Relaxed structures: CaMnFeGe2

One point defect at a time was put into CaMnFeGe2: Ge-on-Fe antisite; H interstitial. The perfect cell has 25 atoms. Its lattice was held, and the atoms relaxed.

CaMnFeGe2 (I-4m2), spin-polarized, relaxed in r2SCAN:
{"group": "I-4m2", "cell": {"a": 4.055, "c": 10.927}, "sites": [["Ca", "2a", 0, 0, 0], ["Fe", "2c", 0, 0.5, 0.25], ["Ge", "4e", 0, 0, 0.3802], ["Mn", "2d", 0, 0.5, 0.75]]}

A neutral Ge-on-Fe antisite in CaMnFeGe2 (I-4m2), 25-atom cell, spin-polarized, relaxed in r2SCAN:
{"group": "I-4", "cell": {"a": 9.068, "c": 10.927}, "sites": [["Ca", "2a", 0, 0, 0], ["Ca", "8g", 0.0978, 0.7003, 0.501], ["Fe", "8g", 0.0943, 0.2036, 0.7474], ["Ge", "2c", 0, 0.5, 0.25], ["Ge", "4e", 0, 0, 0.3817], ["Ge", "8g", 0.0997, 0.6966, 0.8826], ["Ge", "8g", 0.106, 0.7109, 0.1185], ["Mn", "2d", 0, 0.5, 0.75], ["Mn", "8g", 0.1034, 0.1937, 0.2486]]}

A neutral Ge-on-Fe antisite in CaMnFeGe2 (I-4m2), 25-atom cell, spin-polarized, relaxed in PBEsol:
{"group": "I-4", "cell": {"a": 8.655, "c": 10.822}, "sites": [["Ca", "2a", 0, 0, 0], ["Ca", "8g", 0.0965, 0.6997, 0.5005], ["Fe", "8g", 0.0985, 0.1986, 0.749], ["Ge", "2c", 0, 0.5, 0.25], ["Ge", "4e", 0, 0, 0.3783], ["Ge", "8g", 0.1012, 0.7013, 0.8744], ["Ge", "8g", 0.1085, 0.7152, 0.1127], ["Mn", "2d", 0, 0.5, 0.75], ["Mn", "8g", 0.0969, 0.2044, 0.2507]]}

A neutral H interstitial in CaMnFeGe2 (I-4m2), 25-atom cell, spin-polarized, relaxed in r2SCAN:
26
Lattice="-2.0276 6.0829 5.4635 -6.0829 -2.0276 -5.4635 -6.0829 -2.0276 5.4635" pbc="T T T"
Mn -8.109 -1.849 -2.71
Fe -6.195 0.005 -2.713
Ca -4.071 -0.007 -0.008
Ca -8.104 4.038 0.001
Ca -8.111 0 0.106
Ge -10.186 -2.036 1.338
Ge -6.035 2.036 1.338
Ge -10.131 2.106 1.362
Fe -8.129 -2.06 2.727
Mn -10.206 0.018 2.715
Mn -6.015 -0.018 2.715
Fe -8.092 2.06 2.727
Fe -3.943 2.023 2.751
Mn -6.083 4.055 2.752
H -2.028 2.028 3.26
Ge -8.111 0 4.06
Ge -12.179 0.02 4.19
Ge -4.042 -0.02 4.19
Ge -8.101 4.041 4.184
Ge -4.065 4.069 4.184
Ca -10.145 2.044 5.464
Ca -6.068 2.035 5.456
Ge -8.111 0 6.545
Ge -8.117 3.977 6.825
Mn -8.113 1.849 8.217
Fe -6.083 4.055 8.209

A neutral H interstitial in CaMnFeGe2 (I-4m2), 25-atom cell, spin-polarized, relaxed in PBEsol:
26
Lattice="-1.9353 5.8059 5.411 -5.8059 -1.9353 -5.411 -5.8059 -1.9353 5.411" pbc="T T T"
Mn -7.746 -1.86 -2.699
Fe -5.881 -0.005 -2.693
Ca -3.887 -0.008 -0.003
Ca -7.733 3.854 -0.001
Ca -7.741 0 0.104
Ge -1.935 1.935 1.156
Ge -9.704 -1.941 1.349
Ge -5.778 1.941 1.349
Ge -9.681 1.967 1.347
Fe -7.741 -1.953 2.705
Mn -9.699 0.004 2.704
Mn -5.783 -0.004 2.704
Fe -3.796 1.94 2.718
Fe -7.742 1.953 2.705
Mn -5.806 3.871 2.726
H -1.935 1.935 3.209
Ge -7.741 0 4.037
Ge -11.604 0.01 4.115
Ge -3.878 -0.01 4.115
Ge -7.737 3.855 4.113
Ge -3.875 3.886 4.113
Ca -5.79 1.943 5.408
Ca -9.684 1.951 5.41
Ge -7.737 3.839 6.758
Mn -7.736 1.86 8.123
Fe -5.806 3.871 8.132
